Relaxed structures: CuS

The amount of Ag in CuS was varied, by putting it in place of one Cu atom (3-fold site) in cells of 48 and 12 atoms. In each cell the atoms and the lattice relaxed.

Ag substituting for Cu (3-fold site) in CuS (P63/mmc), 4.17% Ag, relaxed in PBEsol (VASP):
{"group": "P-6m2", "cell": {"a": 7.53, "c": 16.154}, "sites": [["Ag", "1a", 0, 0, 0], ["Cu", "1d", "1/3", "2/3", 0.5], ["Cu", "2g", 0, 0, 0.3571], ["Cu", "2h", "1/3", "2/3", 0.1436], ["Cu", "3j", 0.0056, 0.5028, 0], ["Cu", "3k", 0.3333, 0.1666, 0.5], ["Cu", "6n", 0.0006, 0.5003, 0.3572], ["Cu", "6n", 0.3336, 0.1668, 0.1431], ["S", "1b", 0, 0, 0.5], ["S", "1c", "1/3", "2/3", 0], ["S", "2i", "2/3", "1/3", 0.1861], ["S", "2i", "2/3", "1/3", 0.3157], ["S", "3j", 0.3556, 0.1778, 0], ["S", "3k", 0.5, 0, 0.5], ["S", "6n", 0.1666, 0.3331, 0.1849], ["S", "6n", 0.1666, 0.3332, 0.3149]]}

Ag substituting for Cu (3-fold site) in CuS (P63/mmc), 16.7% Ag, relaxed in PBEsol (VASP):
12
Lattice="3.848 0 0 -1.924 3.3325 0 0 0 16.0859" pbc="T T T"
S 0 0 1.036
Cu 0 2.222 1.671
Ag 1.924 1.111 4.021
S 0 2.222 4.021
Cu 0 2.222 6.372
S 0 0 7.007
S 0 0 9.112
Cu 1.924 1.111 9.761
S 1.924 1.111 12.064
Cu 0 2.222 12.064
Cu 1.924 1.111 14.368
S 0 0 15.017
